Relaxed structures: MgAuCuO4

In MgAuCuO4, one Mg atom in 4 was replaced by Li, Na or Ca. All runs used one cell of 28 atoms, in which the atoms and the lattice relaxed.

MgAuCuO4 (Imma), relaxed in r2SCAN:
{"group": "Imma", "cell": {"a": 5.452, "b": 5.789, "c": 11.824}, "sites": [["Au", "4a", 0, 0, 0], ["Cu", "4c", 0.25, 0.25, 0.25], ["Mg", "4e", 0, 0.25, 0.6434], ["O", "8h", 0, 0.0402, 0.2646], ["O", "8i", 0.2375, 0.25, 0.967]]}

MgAuCuO4 (started in Imma), relaxed in PBEsol (doubtful: it relaxed to a cell whose proportions differ from the given one's by over 8%):
{"group": "C2/c", "cell": {"a": 7.93, "b": 11.97, "c": 5.444, "beta": 133.34}, "sites": [["Au", "4d", 0.25, 0.25, 0.5], ["Cu", "4a", 0, 0, 0], ["Mg", "4e", 0, 0.3941, 0.75], ["O", "8f", 0.0001, 0.284, 0.0134], ["O", "8f", 0.2109, 0.0135, 0.9608]]}

Li substituting for Mg in MgAuCuO4 (Imma), 1 in 4, relaxed in r2SCAN:
{"group": "C2", "cell": {"a": 7.931, "b": 11.813, "c": 7.936, "beta": 93.98}, "sites": [["Au", "4c", 0.1235, 0.622, 0.8739], ["Au", "4c", 0.1274, 0.1276, 0.3754], ["Cu", "4c", 0.1247, 0.3757, 0.626], ["Cu", "4c", 0.1259, 0.8754, 0.1247], ["Li", "2b", 0, 0.77, 0.5], ["Mg", "2a", 0, 0.271, 0], ["Mg", "4c", 0.2439, 0.9769, 0.7439], ["O", "4c", 0.1042, 0.8885, 0.8938], ["O", "4c", 0.1064, 0.3888, 0.3959], ["O", "4c", 0.1175, 0.0955, 0.6187], ["O", "4c", 0.1183, 0.5847, 0.1171], ["O", "4c", 0.1304, 0.6598, 0.6334], ["O", "4c", 0.1341, 0.1594, 0.1316], ["O", "4c", 0.144, 0.3606, 0.8558], ["O", "4c", 0.1471, 0.8644, 0.3528]]}

Li substituting for Mg in MgAuCuO4 (Imma), 1 in 4, relaxed in PBEsol (doubtful: it relaxed to a cell whose proportions differ from the given one's by over 8%):
{"group": "C2", "cell": {"a": 7.914, "b": 11.951, "c": 7.919, "beta": 93.81}, "sites": [["Au", "4c", 0.1237, 0.6219, 0.8741], ["Au", "4c", 0.1272, 0.1275, 0.3752], ["Cu", "4c", 0.1247, 0.3758, 0.626], ["Cu", "4c", 0.1259, 0.8757, 0.1246], ["Li", "2b", 0, 0.7696, 0.5], ["Mg", "2a", 0, 0.2712, 0], ["Mg", "4c", 0.2441, 0.977, 0.7437], ["O", "4c", 0.1045, 0.888, 0.8935], ["O", "4c", 0.1066, 0.3879, 0.3956], ["O", "4c", 0.1172, 0.0946, 0.618], ["O", "4c", 0.1178, 0.5839, 0.1168], ["O", "4c", 0.131, 0.6608, 0.6342], ["O", "4c", 0.1343, 0.1601, 0.1317], ["O", "4c", 0.1437, 0.3617, 0.8561], ["O", "4c", 0.1468, 0.8646, 0.353]]}

Na substituting for Mg in MgAuCuO4 (Imma), 1 in 4, relaxed in r2SCAN:
{"group": "C2", "cell": {"a": 7.955, "b": 12.116, "c": 8.004, "beta": 94.11}, "sites": [["Au", "4c", 0.1231, 0.1223, 0.3716], ["Au", "4c", 0.1276, 0.6166, 0.8782], ["Cu", "4c", 0.119, 0.38, 0.6306], ["Cu", "4c", 0.1304, 0.8818, 0.1186], ["Mg", "2a", 0, 0.2684, 0], ["Mg", "4c", 0.2465, 0.9782, 0.7427], ["Na", "2b", 0, 0.7757, 0.5], ["O", "4c", 0.1007, 0.8928, 0.8898], ["O", "4c", 0.1112, 0.3888, 0.4007], ["O", "4c", 0.1155, 0.5834, 0.12], ["O", "4c", 0.1211, 0.0933, 0.6145], ["O", "4c", 0.1306, 0.1558, 0.1292], ["O", "4c", 0.1344, 0.6432, 0.6384], ["O", "4c", 0.1386, 0.3632, 0.8605], ["O", "4c", 0.1557, 0.8785, 0.3425]]}

Na substituting for Mg in MgAuCuO4 (Imma), 1 in 4, relaxed in PBEsol (doubtful: it relaxed to a cell whose proportions differ from the given one's by over 8%):
{"group": "C2", "cell": {"a": 7.935, "b": 12.303, "c": 7.985, "beta": 93.91}, "sites": [["Au", "4c", 0.1228, 0.1216, 0.3712], ["Au", "4c", 0.128, 0.6161, 0.8784], ["Cu", "4c", 0.1188, 0.3802, 0.6307], ["Cu", "4c", 0.1306, 0.8827, 0.1184], ["Mg", "2a", 0, 0.2682, 0], ["Mg", "4c", 0.247, 0.9782, 0.7425], ["Na", "2b", 0, 0.7755, 0.5], ["O", "4c", 0.1009, 0.8929, 0.8894], ["O", "4c", 0.1116, 0.3879, 0.4005], ["O", "4c", 0.1148, 0.5823, 0.1197], ["O", "4c", 0.1208, 0.0916, 0.6138], ["O", "4c", 0.1306, 0.1562, 0.1293], ["O", "4c", 0.1353, 0.6448, 0.6393], ["O", "4c", 0.1381, 0.3642, 0.861], ["O", "4c", 0.1554, 0.8796, 0.3427]]}

Ca substituting for Mg in MgAuCuO4 (Imma), 1 in 4, relaxed in r2SCAN:
{"group": "C2", "cell": {"a": 7.99, "b": 12.104, "c": 8.025, "beta": 93.84}, "sites": [["Au", "4c", 0.1212, 0.1198, 0.3715], ["Au", "4c", 0.1286, 0.6192, 0.879], ["Ca", "2b", 0, 0.7711, 0.5], ["Cu", "4c", 0.1173, 0.3805, 0.6313], ["Cu", "4c", 0.1312, 0.8817, 0.1171], ["Mg", "2a", 0, 0.2644, 0], ["Mg", "4c", 0.2483, 0.4834, 0.2515], ["O", "4c", 0.1, 0.8937, 0.889], ["O", "4c", 0.1117, 0.3908, 0.401], ["O", "4c", 0.1164, 0.5924, 0.1223], ["O", "4c", 0.1227, 0.0919, 0.6152], ["O", "4c", 0.1278, 0.1521, 0.1285], ["O", "4c", 0.1345, 0.6389, 0.636], ["O", "4c", 0.1378, 0.3633, 0.8616], ["O", "4c", 0.1572, 0.8745, 0.3414]]}

Ca substituting for Mg in MgAuCuO4 (Imma), 1 in 4, relaxed in PBEsol (doubtful: it relaxed to a cell whose proportions differ from the given one's by over 8%):
{"group": "C2", "cell": {"a": 7.965, "b": 12.291, "c": 7.996, "beta": 93.64}, "sites": [["Au", "4c", 0.1211, 0.1195, 0.3714], ["Au", "4c", 0.1288, 0.6191, 0.879], ["Ca", "2b", 0, 0.7714, 0.5], ["Cu", "4c", 0.1176, 0.3803, 0.6311], ["Cu", "4c", 0.131, 0.8819, 0.1174], ["Mg", "2a", 0, 0.2652, 0], ["Mg", "4c", 0.2481, 0.4825, 0.2515], ["O", "4c", 0.1006, 0.8933, 0.8889], ["O", "4c", 0.1118, 0.39, 0.4004], ["O", "4c", 0.1157, 0.5903, 0.1217], ["O", "4c", 0.122, 0.0897, 0.6146], ["O", "4c", 0.1282, 0.1536, 0.1289], ["O", "4c", 0.1354, 0.6428, 0.6367], ["O", "4c", 0.1377, 0.3642, 0.8618], ["O", "4c", 0.1561, 0.8746, 0.3427]]}
